Crystal record: Cu7Ag2 (P-31m)

Cu7Ag2 was derived from Au7Ag2 (P-31m) by replacing Au by Cu.

r2SCAN: meta-GGA DFT (our DFT code), gave the structure
PBEsol: plane-wave DFT (our DFT code), relaxed for itself
MACE-MPA-0: machine-learned potential, relaxed for itself
BEEF-vdW: plane-wave DFT (VASP), relaxed for itself

Computing times, on virtual CPUs of a shared AMD EPYC server
Method | k-points | One run
r2SCAN (our DFT code) | 7×7×5 | 45 s on 1 CPU
PBEsol (our DFT code) | 7×7×5 | 28 s on 1 CPU
BEEF-vdW (VASP) | 7×7×5 | not given
rSCAN (VASP) | 7×7×5 | not given
MACE-MPA-0 | n/a | under 1 s on 1 CPU
One run is the wall time to compute the 9-atom cell from scratch, at fixed geometry with those k-points, plus any analysis of its bands, orbitals and charges, which differs between methods.

r2SCAN: This metal's shear constants change too much with the k-mesh or smearing to give. BEEF-vdW is a GGA with nonlocal correlation for dispersion forces, fitted with surface chemistry in mind. The density of states is a broadened average over interpolated bands, and can be 20% or more from the value at the Fermi level itself.

The crystal is trigonal (P-31m). Its primitive cell in fractional coordinates:
a, b, c = 4.578, 4.578, 6.371 Å; α, β, γ = 90°, 90°, 120°
Ag 0.3333 0.6667 0
Ag 0.6667 0.3333 0
Cu 0 0 0
Cu 0.3269 0 0.3439
Cu 0.6731 0 0.6561
Cu 0 0.3269 0.3439
Cu 0 0.6731 0.6561
Cu 0.6731 0.6731 0.3439
Cu 0.3269 0.3269 0.6561

Property | r2SCAN | PBEsol | MACE-MPA-0 | BEEF-vdW
Formation energy (eV/atom) | 0.103 | 0.089 | 0.087 | 0.085
Volume per atom (Å³) | 12.85 | 12.63 | 13.50 | 13.85
Bulk modulus (GPa) | 144 | 153 | 118 | n/a
Density of states at E_F (states/eV per atom) | 0.24 | 0.25 | n/a | 0.26
Highest phonon at Γ (cm⁻¹) | n/a | 234 | 211 | n/a

It has no band gap in r2SCAN, and the states at the Fermi level are mainly Cu s and Cu d.

At 0 K, PBEsol finds no imaginary vibration at the zone centre. In r2SCAN it is unstable against its elements.